Relaxed structures: Zr3N4

One point defect at a time was put into Zr3N4: N vacancy (4-fold site); Zr vacancy (6-fold site). The perfect cell has 28 atoms. Its lattice was held, and the atoms relaxed.

Zr3N4 (R-3m), relaxed in r2SCAN+rVV10:
{"group": "R-3m", "cell": {"a": 3.427, "c": 25.262}, "sites": [["N", "6c", 0, 0, 0.1321], ["N", "6c", 0, 0, 0.3783], ["Zr", "3a", 0, 0, 0], ["Zr", "6c", 0, 0, 0.2221]]}

A neutral N vacancy (4-fold site) in Zr3N4 (R-3m), 28-atom cell, relaxed in r2SCAN:
{"group": "R3m", "cell": {"a": 6.865, "c": 25.363}, "sites": [["N", "3a", 0, 0, 0.381], ["N", "3a", 0, 0, 0.6182], ["N", "3a", 0, 0, 0.8681], ["N", "9b", 0.0008, 0.5004, 0.1325], ["N", "9b", 0.0171, 0.5086, 0.8635], ["N", "9b", 0.1674, 0.3349, 0.7146], ["N", "9b", 0.1684, 0.3367, 0.9548], ["Zr", "3a", 0, 0, 0.0011], ["Zr", "3a", 0, 0, 0.2299], ["Zr", "3a", 0, 0, 0.7775], ["Zr", "9b", 0.0007, 0.5004, 0.0012], ["Zr", "9b", 0.0031, 0.5015, 0.2203], ["Zr", "9b", 0.1668, 0.3336, 0.1104]]}

A neutral N vacancy (4-fold site) in Zr3N4 (R-3m), 28-atom cell, relaxed in PBEsol:
{"group": "R3m", "cell": {"a": 6.833, "c": 25.006}, "sites": [["N", "3a", 0, 0, 0.1321], ["N", "3a", 0, 0, 0.3821], ["N", "3a", 0, 0, 0.6181], ["N", "9b", 0.002, 0.501, 0.6184], ["N", "9b", 0.0023, 0.5012, 0.3787], ["N", "9b", 0.1669, 0.3338, 0.2007], ["N", "9b", 0.1755, 0.351, 0.4701], ["Zr", "3a", 0, 0, 0.2227], ["Zr", "3a", 0, 0, 0.7698], ["Zr", "3a", 0, 0, 0.9992], ["Zr", "9b", 0.0002, 0.5001, 0.9987], ["Zr", "9b", 0.0022, 0.5011, 0.2236], ["Zr", "9b", 0.1684, 0.3368, 0.1125]]}

A neutral N vacancy (4-fold site) in Zr3N4 (R-3m), 28-atom cell, relaxed in r2SCAN+rVV10:
{"group": "R3m", "cell": {"a": 6.855, "c": 25.262}, "sites": [["N", "3a", 0, 0, 0.381], ["N", "3a", 0, 0, 0.6181], ["N", "3a", 0, 0, 0.868], ["N", "9b", 0.001, 0.5005, 0.1324], ["N", "9b", 0.0172, 0.5086, 0.8635], ["N", "9b", 0.1674, 0.3349, 0.7147], ["N", "9b", 0.1681, 0.3361, 0.9547], ["Zr", "3a", 0, 0, 0.0009], ["Zr", "3a", 0, 0, 0.2298], ["Zr", "3a", 0, 0, 0.7775], ["Zr", "9b", 0.0003, 0.5001, 0.777], ["Zr", "9b", 0.0005, 0.5003, 0.0013], ["Zr", "9b", 0.0031, 0.5015, 0.2205]]}

A neutral Zr vacancy (6-fold site) in Zr3N4 (R-3m), 28-atom cell, spin-polarized, relaxed in r2SCAN:
{"group": "R-3m", "cell": {"a": 6.865, "c": 25.363}, "sites": [["N", "6c", 0, 0, 0.1321], ["N", "6c", 0, 0, 0.379], ["N", "18h", 0.01, 0.505, 0.1327], ["N", "18h", 0.0328, 0.5164, 0.3831], ["Zr", "6c", 0, 0, 0.2233], ["Zr", "9e", 0, 0.5, 0], ["Zr", "18h", 0.0054, 0.5027, 0.7732]]}

A neutral Zr vacancy (6-fold site) in Zr3N4 (R-3m), 28-atom cell, spin-polarized, relaxed in PBEsol (doubtful):
{"group": "R-3m", "cell": {"a": 6.833, "c": 25.006}, "sites": [["N", "6c", 0, 0, 0.1316], ["N", "6c", 0, 0, 0.3799], ["N", "18h", 0.0059, 0.5029, 0.1335], ["N", "18h", 0.0348, 0.5174, 0.3825], ["Zr", "6c", 0, 0, 0.2246], ["Zr", "9e", 0, 0.5, 0], ["Zr", "18h", 0.003, 0.5015, 0.7746]]}

A neutral Zr vacancy (6-fold site) in Zr3N4 (R-3m), 28-atom cell, spin-polarized, relaxed in r2SCAN+rVV10:
{"group": "R-3m", "cell": {"a": 6.855, "c": 25.262}, "sites": [["N", "6c", 0, 0, 0.1322], ["N", "6c", 0, 0, 0.379], ["N", "18h", 0.0103, 0.5051, 0.1328], ["N", "18h", 0.0318, 0.5159, 0.3831], ["Zr", "6c", 0, 0, 0.2231], ["Zr", "9e", 0, 0.5, 0], ["Zr", "18h", 0.0057, 0.5029, 0.7729]]}
